Relaxed structures: CdHg2ZnTe4

A uniaxial stress strained CdHg2ZnTe4 along [001]. Positive strain is tensile. Indices refer to the conventional cell of the ordered crystal (Pmm2). On the tetragonal axes of the simpler crystal in which Zn and Cd aren't told apart, [001] is of the type <001>. The atoms and the rest of the lattice relaxed, so that the only stress is the imposed one.

CdHg2ZnTe4 (Pmm2), relaxed in r2SCAN (VASP):
{"group": "Pmm2", "cell": {"a": 4.558, "b": 9.142, "c": 6.446}, "sites": [["Cd", "1c", 0.5, 0, 0.5005], ["Hg", "2g", 0, 0.2606, 0.9993], ["Te", "1a", 0, 0, 0.759], ["Te", "1b", 0, 0.5, 0.7198], ["Te", "2h", 0.5, 0.2622, 0.2621], ["Zn", "1d", 0.5, 0.5, 0.498]]}

CdHg2ZnTe4 (Pmm2), relaxed in rev-vdW-DF2 (CP2K):
{"group": "Pmm2", "cell": {"a": 4.604, "b": 9.248, "c": 6.515}, "sites": [["Cd", "1c", 0.5, 0, 0.5022], ["Hg", "2g", 0, 0.2614, 0.9992], ["Te", "1a", 0, 0, 0.7595], ["Te", "1b", 0, 0.5, 0.718], ["Te", "2h", 0.5, 0.2612, 0.2633], ["Zn", "1d", 0.5, 0.5, 0.4953]]}

CdHg2ZnTe4 (Pmm2), -2.4% uniaxial strain along [001], relaxed in r2SCAN (VASP):
{"group": "Pmm2", "cell": {"a": 4.602, "b": 9.228, "c": 6.293}, "sites": [["Cd", "1c", 0.5, 0, 0.5007], ["Hg", "2g", 0, 0.2607, 0.9993], ["Te", "1a", 0, 0, 0.7594], ["Te", "1b", 0, 0.5, 0.7189], ["Te", "2h", 0.5, 0.2621, 0.2623], ["Zn", "1d", 0.5, 0.5, 0.4977]]}

CdHg2ZnTe4 (Pmm2), -2.4% uniaxial strain along [001], relaxed in PBE (VASP):
{"group": "Pmm2", "cell": {"a": 4.652, "b": 9.33, "c": 6.373}, "sites": [["Cd", "1c", 0.5, 0, 0.5015], ["Hg", "2g", 0, 0.2601, 0.9993], ["Te", "1a", 0, 0, 0.7588], ["Te", "1b", 0, 0.5, 0.7196], ["Te", "2h", 0.5, 0.2615, 0.2624], ["Zn", "1d", 0.5, 0.5, 0.4966]]}

CdHg2ZnTe4 (Pmm2), -2.4% uniaxial strain along [001], relaxed in rev-vdW-DF2 (CP2K):
{"group": "Pmm2", "cell": {"a": 4.649, "b": 9.337, "c": 6.361}, "sites": [["Cd", "1c", 0.5, 0, 0.5018], ["Hg", "2g", 0, 0.2611, 0.9992], ["Te", "1a", 0, 0, 0.7595], ["Te", "1b", 0, 0.5, 0.7175], ["Te", "2h", 0.5, 0.2613, 0.2635], ["Zn", "1d", 0.5, 0.5, 0.4959]]}

CdHg2ZnTe4 (Pmm2), -1.2% uniaxial strain along [001], relaxed in r2SCAN (VASP):
{"group": "Pmm2", "cell": {"a": 4.58, "b": 9.183, "c": 6.371}, "sites": [["Cd", "1c", 0.5, 0, 0.5006], ["Hg", "2g", 0, 0.2606, 0.9993], ["Te", "1a", 0, 0, 0.7592], ["Te", "1b", 0, 0.5, 0.7193], ["Te", "2h", 0.5, 0.2621, 0.2622], ["Zn", "1d", 0.5, 0.5, 0.4979]]}

CdHg2ZnTe4 (Pmm2), -1.2% uniaxial strain along [001], relaxed in PBE (VASP):
{"group": "Pmm2", "cell": {"a": 4.629, "b": 9.286, "c": 6.452}, "sites": [["Cd", "1c", 0.5, 0, 0.5012], ["Hg", "2g", 0, 0.2601, 0.9993], ["Te", "1a", 0, 0, 0.7585], ["Te", "1b", 0, 0.5, 0.72], ["Te", "2h", 0.5, 0.2616, 0.2623], ["Zn", "1d", 0.5, 0.5, 0.497]]}

CdHg2ZnTe4 (Pmm2), -1.2% uniaxial strain along [001], relaxed in rev-vdW-DF2 (CP2K):
{"group": "Pmm2", "cell": {"a": 4.626, "b": 9.292, "c": 6.439}, "sites": [["Cd", "1c", 0.5, 0, 0.502], ["Hg", "2g", 0, 0.2613, 0.9992], ["Te", "1a", 0, 0, 0.7595], ["Te", "1b", 0, 0.5, 0.7177], ["Te", "2h", 0.5, 0.2613, 0.2634], ["Zn", "1d", 0.5, 0.5, 0.4955]]}

CdHg2ZnTe4 (Pmm2), +1.2% uniaxial strain along [001], relaxed in r2SCAN (VASP):
{"group": "Pmm2", "cell": {"a": 4.536, "b": 9.098, "c": 6.525}, "sites": [["Cd", "1c", 0.5, 0, 0.5004], ["Hg", "2g", 0, 0.2606, 0.9993], ["Te", "1a", 0, 0, 0.7588], ["Te", "1b", 0, 0.5, 0.7202], ["Te", "2h", 0.5, 0.2622, 0.2619], ["Zn", "1d", 0.5, 0.5, 0.498]]}

CdHg2ZnTe4 (Pmm2), +1.2% uniaxial strain along [001], relaxed in PBE (VASP):
{"group": "Pmm2", "cell": {"a": 4.586, "b": 9.2, "c": 6.609}, "sites": [["Cd", "1c", 0.5, 0, 0.5006], ["Hg", "2g", 0, 0.2598, 0.9994], ["Te", "1a", 0, 0, 0.7578], ["Te", "1b", 0, 0.5, 0.721], ["Te", "2h", 0.5, 0.2617, 0.2621], ["Zn", "1d", 0.5, 0.5, 0.4977]]}

CdHg2ZnTe4 (Pmm2), +1.2% uniaxial strain along [001], relaxed in rev-vdW-DF2 (CP2K):
{"group": "Pmm2", "cell": {"a": 4.581, "b": 9.204, "c": 6.595}, "sites": [["Cd", "1c", 0.5, 0, 0.5023], ["Hg", "2g", 0, 0.2614, 0.9992], ["Te", "1a", 0, 0, 0.7594], ["Te", "1b", 0, 0.5, 0.7184], ["Te", "2h", 0.5, 0.2612, 0.2632], ["Zn", "1d", 0.5, 0.5, 0.4952]]}

CdHg2ZnTe4 (Pmm2), +2.4% uniaxial strain along [001], relaxed in r2SCAN (VASP):
{"group": "Pmm2", "cell": {"a": 4.515, "b": 9.057, "c": 6.603}, "sites": [["Cd", "1c", 0.5, 0, 0.5009], ["Hg", "2g", 0, 0.2608, 0.9994], ["Te", "1a", 0, 0, 0.7591], ["Te", "1b", 0, 0.5, 0.7202], ["Te", "2h", 0.5, 0.262, 0.2619], ["Zn", "1d", 0.5, 0.5, 0.4973]]}

CdHg2ZnTe4 (Pmm2), +2.4% uniaxial strain along [001], relaxed in PBE (VASP):
{"group": "Pmm2", "cell": {"a": 4.565, "b": 9.159, "c": 6.687}, "sites": [["Cd", "1c", 0.5, 0, 0.5005], ["Hg", "2g", 0, 0.2598, 0.9994], ["Te", "1a", 0, 0, 0.7577], ["Te", "1b", 0, 0.5, 0.7213], ["Te", "2h", 0.5, 0.2618, 0.262], ["Zn", "1d", 0.5, 0.5, 0.4978]]}

CdHg2ZnTe4 (Pmm2), +2.4% uniaxial strain along [001], relaxed in rev-vdW-DF2 (CP2K):
{"group": "Pmm2", "cell": {"a": 4.559, "b": 9.161, "c": 6.674}, "sites": [["Cd", "1c", 0.5, 0, 0.5022], ["Hg", "2g", 0, 0.2614, 0.9993], ["Te", "1a", 0, 0, 0.7592], ["Te", "1b", 0, 0.5, 0.7188], ["Te", "2h", 0.5, 0.2612, 0.2631], ["Zn", "1d", 0.5, 0.5, 0.4952]]}

CdHg2ZnTe4 (Pmm2), +2.4% uniaxial strain along [001], other dimensions held, relaxed in r2SCAN (VASP):
{"group": "Pmm2", "cell": {"a": 4.559, "b": 9.139, "c": 6.603}, "sites": [["Cd", "1c", 0.5, 0, 0.5018], ["Hg", "2g", 0, 0.2609, 0.9995], ["Te", "1a", 0, 0, 0.7592], ["Te", "1b", 0, 0.5, 0.7201], ["Te", "2h", 0.5, 0.2618, 0.2618], ["Zn", "1d", 0.5, 0.5, 0.4964]]}

CdHg2ZnTe4 (Pmm2), +2.4% uniaxial strain along [001], other dimensions held, relaxed in PBE (VASP):
{"group": "Pmm2", "cell": {"a": 4.607, "b": 9.242, "c": 6.687}, "sites": [["Cd", "1c", 0.5, 0, 0.501], ["Hg", "2g", 0, 0.2597, 0.9994], ["Te", "1a", 0, 0, 0.7575], ["Te", "1b", 0, 0.5, 0.7215], ["Te", "2h", 0.5, 0.2617, 0.2619], ["Zn", "1d", 0.5, 0.5, 0.4974]]}

CdHg2ZnTe4 (Pmm2), +2.4% uniaxial strain along [001], other dimensions held, relaxed in rev-vdW-DF2 (CP2K):
{"group": "Pmm2", "cell": {"a": 4.603, "b": 9.245, "c": 6.674}, "sites": [["Cd", "1c", 0.5, 0, 0.5024], ["Hg", "2g", 0, 0.2611, 0.9993], ["Te", "1a", 0, 0, 0.7589], ["Te", "1b", 0, 0.5, 0.7191], ["Te", "2h", 0.5, 0.2612, 0.2629], ["Zn", "1d", 0.5, 0.5, 0.4951]]}
